Relaxed structures: Al4AsSb3

In Al4AsSb3, every Sb atom was replaced by P or Bi. Each began in the structure of Al4AsSb3, and the atoms and the lattice relaxed within its symmetry.

Al4AsSb3 (P-4m2), relaxed in PBEsol (VASP):
{"group": "P-4m2", "cell": {"a": 4.282, "c": 12.061}, "sites": [["Al", "2g", 0, 0.5, 0.1301], ["Al", "2g", 0, 0.5, 0.6106], ["As", "1c", 0.5, 0.5, 0.5], ["Sb", "1b", 0.5, 0.5, 0], ["Sb", "2e", 0, 0, 0.2598]]}

Al4AsP3 (P-4m2), relaxed in PBEsol (VASP):
{"group": "P-4m2", "cell": {"a": 3.906, "c": 11.039}, "sites": [["Al", "2g", 0, 0.5, 0.1226], ["Al", "2g", 0, 0.5, 0.6318], ["As", "1c", 0.5, 0.5, 0.5], ["P", "1b", 0.5, 0.5, 0], ["P", "2e", 0, 0, 0.2454]]}

Al4AsBi3 (P-4m2), held on the lattice of Al4AsSb3, relaxed in PBEsol (VASP):
{"group": "P-4m2", "cell": {"a": 4.282, "c": 12.061}, "sites": [["Al", "2g", 0, 0.5, 0.1319], ["Al", "2g", 0, 0.5, 0.6053], ["As", "1c", 0.5, 0.5, 0.5], ["Bi", "1b", 0.5, 0.5, 0], ["Bi", "2e", 0, 0, 0.2633]]}
